Crystal record: Tb5Fe2Si (I4/mcm)

The starting structure is that of Dy5Ni2Sb (I4/mcm), with Dy replaced by Tb, Ni replaced by Fe, and Sb replaced by Si.

VASP relaxed the atoms and the lattice in PBE, with PBE PAW potentials (Si, Fe_pv, Tb_3), a 520 eV cutoff, Gaussian smearing of 0.1 eV and 5×5×5 k-points along the computed cell's own vectors. The spins are collinear and spin–orbit coupling is left out, so no moment has an orbital part. An atom's moment is the part within a sphere round it, so the atoms' moments needn't add up to the cell's. In a test, such moments on V to Ni lay typically 0.2 to 0.4 μB from measured ordered moments. In a test, a search of spin orders like the one below ended with antiparallel spins for three in four known antiferromagnets, and with parallel ones for seven in eight ferromagnets.

Computing times, on virtual CPUs of a shared Intel Xeon server
Method | k-points | Work | Runs | Total CPU time
PBE (VASP) | 5×5×5 | 1 cell of 16 atoms, relaxed | 12 | 15 h
A total includes any relaxation, mostly from another method's geometry, and further runs for band edges, spin states, other properties or references, whose cells and meshes can differ.

The 4f electrons of Tb are frozen in the core, as in Tb³⁺, so no computed moment includes theirs. By Hund's rules the free ion has 9 μB, from spin and orbit together, and a crystal's field can lower that. The PBE formation energy is against the pure elements, each relaxed by the same method, and has no fitted corrections. In a test on known compounds, such values lay typically 0.05 eV per atom from measured enthalpies, and over 0.18 in one case of ten. It doesn't show whether the crystal is stable against other compounds.

Net spin moment of the 16-atom cell, without the 4f electrons of Tb: PBE gives 0.00 μB
Formation energy: PBE gives −0.193 eV/atom
Volume: PBE gives 23.41 Å³ per atom

In PBE the state given has antiparallel spins that cancel, and no gap or one of under 0.1 eV. Its spins started with sizes of 3 μB on Fe. The crystal was first relaxed from a start with parallel spins, and two other patterns of signs were then tried at that geometry. The lower lay 31 meV per atom of Fe below the first state, so it was relaxed in its turn and is the one given. The first had parallel spins, with a net moment of 1.56 μB for this cell. An order that wasn't tried may lie lower. The relaxation kept the symmetry of the atoms and their starting spins. Any distortions of under 0.02 Å were then averaged out.

The crystal is tetragonal (I4/mcm). Its 16-atom cell in POSCAR format:
Tb5Fe2Si
1.0
-3.7384 3.7384 6.7014
3.7384 -3.7384 6.7014
3.7384 3.7384 -6.7014
Si Fe Tb
2 4 10
Direct
0.25 0.25 0
0.75 0.75 0
0.8942 0.3942 0.2885
0.3942 0.1058 0.5
0.1058 0.6058 0.7115
0.6058 0.8942 0.5
0.0274 0.1862 0.5
0.5274 0.0274 0.8412
0.1862 0.6862 0.1588
0.4726 0.9726 0.1588
0.6862 0.5274 0.5
0.9726 0.8138 0.5
0.3138 0.4726 0.5
0.8138 0.3138 0.8412
0.5 0.5 0
0 0 0

Spin moments in μB, without the 4f electrons of Tb, in the same order of atoms:
PBE: 0.00 0.00 1.36 −1.36 1.36 −1.36 −0.09 0.09 0.09 0.09 −0.09 −0.09 −0.09 0.09 0.00 0.00